Relaxed structures: Au2Ag3

In Au2Ag3, every Au atom was replaced by Cu, Cd or Pt. Each began in the structure of Au2Ag3, and the atoms and the lattice relaxed within its symmetry.

Au2Ag3 (Immm), relaxed in LDA (VASP):
{"group": "Immm", "cell": {"a": 2.827, "b": 4.045, "c": 14.212}, "sites": [["Ag", "2a", 0, 0, 0], ["Ag", "4i", 0, 0, 0.2003], ["Au", "4i", 0, 0, 0.3993]]}

Au2Ag3 (Immm), relaxed in TM (VASP):
{"group": "Immm", "cell": {"a": 2.869, "b": 4.089, "c": 14.385}, "sites": [["Ag", "2a", 0, 0, 0], ["Ag", "4i", 0, 0, 0.2002], ["Au", "4i", 0, 0, 0.3995]]}

Au2Ag3 (Immm), relaxed in HSE06 (our DFT code):
{"group": "Immm", "cell": {"a": 2.891, "b": 4.175, "c": 14.576}, "sites": [["Ag", "2a", 0, 0, 0], ["Ag", "4i", 0, 0, 0.1999], ["Au", "4i", 0, 0, 0.3995]]}

Cu2Ag3 (Immm), relaxed in PBEsol (our DFT code):
{"group": "Immm", "cell": {"a": 2.814, "b": 3.644, "c": 14.244}, "sites": [["Ag", "2a", 0, 0, 0], ["Ag", "4i", 0, 0, 0.1944], ["Cu", "4i", 0, 0, 0.4037]]}

Cu2Ag3 (Immm), relaxed in HSE06 (our DFT code):
{"group": "Immm", "cell": {"a": 2.82, "b": 3.815, "c": 14.432}, "sites": [["Ag", "2a", 0, 0, 0], ["Ag", "4i", 0, 0, 0.1949], ["Cu", "4i", 0, 0, 0.4034]]}

Cu2Ag3 (Immm), relaxed in LDA (SIESTA):
{"group": "Immm", "cell": {"a": 2.803, "b": 3.547, "c": 14.208}, "sites": [["Ag", "2a", 0, 0, 0], ["Ag", "4i", 0, 0, 0.194], ["Cu", "4i", 0, 0, 0.4036]]}

Cd2Ag3 (Immm), relaxed in PBEsol (our DFT code):
{"group": "Immm", "cell": {"a": 2.98, "b": 4.032, "c": 14.802}, "sites": [["Ag", "2a", 0, 0, 0], ["Ag", "4i", 0, 0, 0.2001], ["Cd", "4i", 0, 0, 0.3971]]}

Cd2Ag3 (Immm), relaxed in LDA (VASP):
{"group": "Immm", "cell": {"a": 2.945, "b": 3.985, "c": 14.636}, "sites": [["Ag", "2a", 0, 0, 0], ["Ag", "4i", 0, 0, 0.2002], ["Cd", "4i", 0, 0, 0.3972]]}

Cd2Ag3 (Immm), relaxed in TM (VASP):
{"group": "Immm", "cell": {"a": 2.979, "b": 4.054, "c": 14.812}, "sites": [["Ag", "2a", 0, 0, 0], ["Ag", "4i", 0, 0, 0.2003], ["Cd", "4i", 0, 0, 0.3974]]}

Cd2Ag3 (Immm), relaxed in HSE06 (our DFT code):
{"group": "Immm", "cell": {"a": 3.032, "b": 4.115, "c": 15.114}, "sites": [["Ag", "2a", 0, 0, 0], ["Ag", "4i", 0, 0, 0.2002], ["Cd", "4i", 0, 0, 0.3969]]}

Pt2Ag3 (Immm), relaxed in r2SCAN (our DFT code):
{"group": "Immm", "cell": {"a": 2.798, "b": 4.152, "c": 14.055}, "sites": [["Ag", "2a", 0, 0, 0], ["Ag", "4i", 0, 0, 0.1994], ["Pt", "4i", 0, 0, 0.4018]]}

Pt2Ag3 (Immm), relaxed in PBEsol (our DFT code):
{"group": "Immm", "cell": {"a": 2.78, "b": 4.09, "c": 13.949}, "sites": [["Ag", "2a", 0, 0, 0], ["Ag", "4i", 0, 0, 0.1994], ["Pt", "4i", 0, 0, 0.4016]]}

Pt2Ag3 (Immm), relaxed in HSE06 (our DFT code):
{"group": "Immm", "cell": {"a": 2.808, "b": 4.151, "c": 14.109}, "sites": [["Ag", "2a", 0, 0, 0], ["Ag", "4i", 0, 0, 0.1991], ["Pt", "4i", 0, 0, 0.402]]}

Pt2Ag3 (Immm), relaxed in LDA (SIESTA):
{"group": "Immm", "cell": {"a": 2.751, "b": 4.072, "c": 13.823}, "sites": [["Ag", "2a", 0, 0, 0], ["Ag", "4i", 0, 0, 0.1994], ["Pt", "4i", 0, 0, 0.4016]]}

Cu2Ag3 (Immm), held on the lattice of Au2Ag3, relaxed in r2SCAN (our DFT code):
{"group": "Immm", "cell": {"a": 2.896, "b": 4.129, "c": 14.514}, "sites": [["Ag", "2a", 0, 0, 0], ["Ag", "4i", 0, 0, 0.1961], ["Cu", "4i", 0, 0, 0.4076]]}

Cu2Ag3 (Immm), held on the lattice of Au2Ag3, relaxed in PBEsol (our DFT code):
{"group": "Immm", "cell": {"a": 2.854, "b": 4.09, "c": 14.348}, "sites": [["Ag", "2a", 0, 0, 0], ["Ag", "4i", 0, 0, 0.1965], ["Cu", "4i", 0, 0, 0.4056]]}

Cu2Ag3 (Immm), held on the lattice of Au2Ag3, relaxed in HSE06 (our DFT code):
{"group": "Immm", "cell": {"a": 2.891, "b": 4.175, "c": 14.575}, "sites": [["Ag", "2a", 0, 0, 0], ["Ag", "4i", 0, 0, 0.1967], ["Cu", "4i", 0, 0, 0.4046]]}

Cu2Ag3 (Immm), held on the lattice of Au2Ag3, relaxed in LDA (SIESTA):
{"group": "Immm", "cell": {"a": 2.847, "b": 4.036, "c": 14.256}, "sites": [["Ag", "2a", 0, 0, 0], ["Ag", "4i", 0, 0, 0.1963], ["Cu", "4i", 0, 0, 0.4053]]}
